Relaxed structures: MgGeZnSe3

Hydrostatic pressure was applied to MgGeZnSe3. The atoms and the lattice relaxed at each pressure.

MgGeZnSe3 (P3m1), unstable to distortion according to a learned potential, relaxed in HSE06 (VASP):
{"group": "P3m1", "cell": {"a": 3.883, "c": 9.468}, "sites": [["Ge", "1c", "2/3", "1/3", 0.6702], ["Mg", "1b", "1/3", "2/3", 0.3274], ["Se", "1a", 0, 0, 0.4934], ["Se", "1b", "1/3", "2/3", 0.8467], ["Se", "1c", "2/3", "1/3", 0.1609], ["Zn", "1a", 0, 0, 0.0015]]}

MgGeZnSe3 (P3m1), unstable to distortion according to a learned potential, relaxed in WC (Quantum ESPRESSO):
{"group": "P3m1", "cell": {"a": 3.859, "c": 9.402}, "sites": [["Ge", "1c", "2/3", "1/3", 0.672], ["Mg", "1b", "1/3", "2/3", 0.3275], ["Se", "1a", 0, 0, 0.4949], ["Se", "1b", "1/3", "2/3", 0.847], ["Se", "1c", "2/3", "1/3", 0.1576], ["Zn", "1a", 0, 0, 0.001]]}

MgGeZnSe3 (P3m1), unstable to distortion according to a learned potential, relaxed in SCAN+rVV10 (VASP):
{"group": "P3m1", "cell": {"a": 3.863, "c": 9.446}, "sites": [["Ge", "1c", "2/3", "1/3", 0.6709], ["Mg", "1b", "1/3", "2/3", 0.3274], ["Se", "1a", 0, 0, 0.4915], ["Se", "1b", "1/3", "2/3", 0.8476], ["Se", "1c", "2/3", "1/3", 0.1595], ["Zn", "1a", 0, 0, 0.0031]]}

MgGeZnSe3 (P3m1), unstable to distortion according to a learned potential, relaxed in r2SCANh (VASP):
{"group": "P3m1", "cell": {"a": 3.871, "c": 9.473}, "sites": [["Ge", "1c", "2/3", "1/3", 0.6705], ["Mg", "1b", "1/3", "2/3", 0.3274], ["Se", "1a", 0, 0, 0.4924], ["Se", "1b", "1/3", "2/3", 0.8468], ["Se", "1c", "2/3", "1/3", 0.1601], ["Zn", "1a", 0, 0, 0.0027]]}

MgGeZnSe3 (P3m1), at 0.5 GPa, relaxed in HSE06 (VASP):
{"group": "P3m1", "cell": {"a": 3.874, "c": 9.444}, "sites": [["Ge", "1c", "2/3", "1/3", 0.6702], ["Mg", "1b", "1/3", "2/3", 0.3274], ["Se", "1a", 0, 0, 0.4934], ["Se", "1b", "1/3", "2/3", 0.8466], ["Se", "1c", "2/3", "1/3", 0.1609], ["Zn", "1a", 0, 0, 0.0015]]}

MgGeZnSe3 (P3m1), at 0.5 GPa, relaxed in PBEsol (GPAW):
{"group": "P3m1", "cell": {"a": 3.845, "c": 9.363}, "sites": [["Ge", "1c", "2/3", "1/3", 0.6719], ["Mg", "1b", "1/3", "2/3", 0.3274], ["Se", "1a", 0, 0, 0.4953], ["Se", "1b", "1/3", "2/3", 0.847], ["Se", "1c", "2/3", "1/3", 0.1576], ["Zn", "1a", 0, 0, 0.0008]]}

MgGeZnSe3 (P3m1), at 0.5 GPa, relaxed in r2SCAN (VASP):
{"group": "P3m1", "cell": {"a": 3.872, "c": 9.456}, "sites": [["Ge", "1c", "2/3", "1/3", 0.6707], ["Mg", "1b", "1/3", "2/3", 0.3271], ["Se", "1a", 0, 0, 0.493], ["Se", "1b", "1/3", "2/3", 0.8473], ["Se", "1c", "2/3", "1/3", 0.1605], ["Zn", "1a", 0, 0, 0.0013]]}

MgGeZnSe3 (P3m1), at 0.5 GPa, relaxed in SCAN+rVV10 (VASP):
{"group": "P3m1", "cell": {"a": 3.857, "c": 9.421}, "sites": [["Ge", "1c", "2/3", "1/3", 0.6709], ["Mg", "1b", "1/3", "2/3", 0.3275], ["Se", "1a", 0, 0, 0.4916], ["Se", "1b", "1/3", "2/3", 0.8475], ["Se", "1c", "2/3", "1/3", 0.1595], ["Zn", "1a", 0, 0, 0.003]]}

MgGeZnSe3 (P3m1), at 0.5 GPa, relaxed in r2SCANh (VASP):
{"group": "P3m1", "cell": {"a": 3.863, "c": 9.449}, "sites": [["Ge", "1c", "2/3", "1/3", 0.6706], ["Mg", "1b", "1/3", "2/3", 0.3276], ["Se", "1a", 0, 0, 0.4923], ["Se", "1b", "1/3", "2/3", 0.8466], ["Se", "1c", "2/3", "1/3", 0.16], ["Zn", "1a", 0, 0, 0.0029]]}

MgGeZnSe3 (P3m1), at 0.5 GPa, relaxed in WC (SIESTA):
{"group": "P3m1", "cell": {"a": 3.888, "c": 9.48}, "sites": [["Ge", "1c", "2/3", "1/3", 0.6716], ["Mg", "1b", "1/3", "2/3", 0.3272], ["Se", "1a", 0, 0, 0.4936], ["Se", "1b", "1/3", "2/3", 0.8481], ["Se", "1c", "2/3", "1/3", 0.1583], ["Zn", "1a", 0, 0, 0.0011]]}

MgGeZnSe3 (P3m1), at 1 GPa, relaxed in HSE06 (VASP):
{"group": "P3m1", "cell": {"a": 3.865, "c": 9.421}, "sites": [["Ge", "1c", "2/3", "1/3", 0.6702], ["Mg", "1b", "1/3", "2/3", 0.3274], ["Se", "1a", 0, 0, 0.4934], ["Se", "1b", "1/3", "2/3", 0.8466], ["Se", "1c", "2/3", "1/3", 0.1609], ["Zn", "1a", 0, 0, 0.0015]]}

MgGeZnSe3 (P3m1), at 1 GPa, relaxed in PBEsol (GPAW):
{"group": "P3m1", "cell": {"a": 3.837, "c": 9.342}, "sites": [["Ge", "1c", "2/3", "1/3", 0.672], ["Mg", "1b", "1/3", "2/3", 0.3275], ["Se", "1a", 0, 0, 0.4951], ["Se", "1b", "1/3", "2/3", 0.8468], ["Se", "1c", "2/3", "1/3", 0.1576], ["Zn", "1a", 0, 0, 0.001]]}

MgGeZnSe3 (P3m1), at 1 GPa, relaxed in r2SCAN (VASP):
{"group": "P3m1", "cell": {"a": 3.864, "c": 9.432}, "sites": [["Ge", "1c", "2/3", "1/3", 0.6708], ["Mg", "1b", "1/3", "2/3", 0.3272], ["Se", "1a", 0, 0, 0.4928], ["Se", "1b", "1/3", "2/3", 0.8471], ["Se", "1c", "2/3", "1/3", 0.1604], ["Zn", "1a", 0, 0, 0.0017]]}

MgGeZnSe3 (P3m1), at 1 GPa, relaxed in SCAN+rVV10 (VASP):
{"group": "P3m1", "cell": {"a": 3.848, "c": 9.404}, "sites": [["Ge", "1c", "2/3", "1/3", 0.6709], ["Mg", "1b", "1/3", "2/3", 0.3271], ["Se", "1a", 0, 0, 0.4923], ["Se", "1b", "1/3", "2/3", 0.8478], ["Se", "1c", "2/3", "1/3", 0.16], ["Zn", "1a", 0, 0, 0.0019]]}

MgGeZnSe3 (P3m1), at 1 GPa, relaxed in r2SCANh (VASP):
{"group": "P3m1", "cell": {"a": 3.854, "c": 9.427}, "sites": [["Ge", "1c", "2/3", "1/3", 0.6706], ["Mg", "1b", "1/3", "2/3", 0.3276], ["Se", "1a", 0, 0, 0.4922], ["Se", "1b", "1/3", "2/3", 0.8465], ["Se", "1c", "2/3", "1/3", 0.1601], ["Zn", "1a", 0, 0, 0.003]]}

MgGeZnSe3 (P3m1), at 1 GPa, relaxed in WC (SIESTA):
{"group": "P3m1", "cell": {"a": 3.879, "c": 9.456}, "sites": [["Ge", "1c", "2/3", "1/3", 0.6715], ["Mg", "1b", "1/3", "2/3", 0.327], ["Se", "1a", 0, 0, 0.4937], ["Se", "1b", "1/3", "2/3", 0.8484], ["Se", "1c", "2/3", "1/3", 0.1586], ["Zn", "1a", 0, 0, 0.0009]]}

MgGeZnSe3 (P3m1), at 1.5 GPa, relaxed in HSE06 (VASP):
{"group": "P3m1", "cell": {"a": 3.857, "c": 9.399}, "sites": [["Ge", "1c", "2/3", "1/3", 0.6702], ["Mg", "1b", "1/3", "2/3", 0.3275], ["Se", "1a", 0, 0, 0.4934], ["Se", "1b", "1/3", "2/3", 0.8465], ["Se", "1c", "2/3", "1/3", 0.1609], ["Zn", "1a", 0, 0, 0.0016]]}

MgGeZnSe3 (P3m1), at 1.5 GPa, relaxed in PBEsol (GPAW):
{"group": "P3m1", "cell": {"a": 3.829, "c": 9.32}, "sites": [["Ge", "1c", "2/3", "1/3", 0.6719], ["Mg", "1b", "1/3", "2/3", 0.3275], ["Se", "1a", 0, 0, 0.4951], ["Se", "1b", "1/3", "2/3", 0.8468], ["Se", "1c", "2/3", "1/3", 0.1577], ["Zn", "1a", 0, 0, 0.001]]}

MgGeZnSe3 (P3m1), at 1.5 GPa, relaxed in r2SCAN (VASP):
{"group": "P3m1", "cell": {"a": 3.855, "c": 9.409}, "sites": [["Ge", "1c", "2/3", "1/3", 0.6708], ["Mg", "1b", "1/3", "2/3", 0.3273], ["Se", "1a", 0, 0, 0.4926], ["Se", "1b", "1/3", "2/3", 0.8469], ["Se", "1c", "2/3", "1/3", 0.1603], ["Zn", "1a", 0, 0, 0.002]]}

MgGeZnSe3 (P3m1), at 1.5 GPa, relaxed in WC (Quantum ESPRESSO):
{"group": "P3m1", "cell": {"a": 3.834, "c": 9.337}, "sites": [["Ge", "1c", "2/3", "1/3", 0.6719], ["Mg", "1b", "1/3", "2/3", 0.3275], ["Se", "1a", 0, 0, 0.4948], ["Se", "1b", "1/3", "2/3", 0.8469], ["Se", "1c", "2/3", "1/3", 0.1578], ["Zn", "1a", 0, 0, 0.0011]]}

MgGeZnSe3 (P3m1), at 1.5 GPa, relaxed in SCAN+rVV10 (VASP):
{"group": "P3m1", "cell": {"a": 3.84, "c": 9.383}, "sites": [["Ge", "1c", "2/3", "1/3", 0.671], ["Mg", "1b", "1/3", "2/3", 0.3273], ["Se", "1a", 0, 0, 0.4918], ["Se", "1b", "1/3", "2/3", 0.8476], ["Se", "1c", "2/3", "1/3", 0.1598], ["Zn", "1a", 0, 0, 0.0026]]}

MgGeZnSe3 (P3m1), at 1.5 GPa, relaxed in r2SCANh (VASP):
{"group": "P3m1", "cell": {"a": 3.846, "c": 9.406}, "sites": [["Ge", "1c", "2/3", "1/3", 0.6706], ["Mg", "1b", "1/3", "2/3", 0.3276], ["Se", "1a", 0, 0, 0.4923], ["Se", "1b", "1/3", "2/3", 0.8465], ["Se", "1c", "2/3", "1/3", 0.1601], ["Zn", "1a", 0, 0, 0.0029]]}
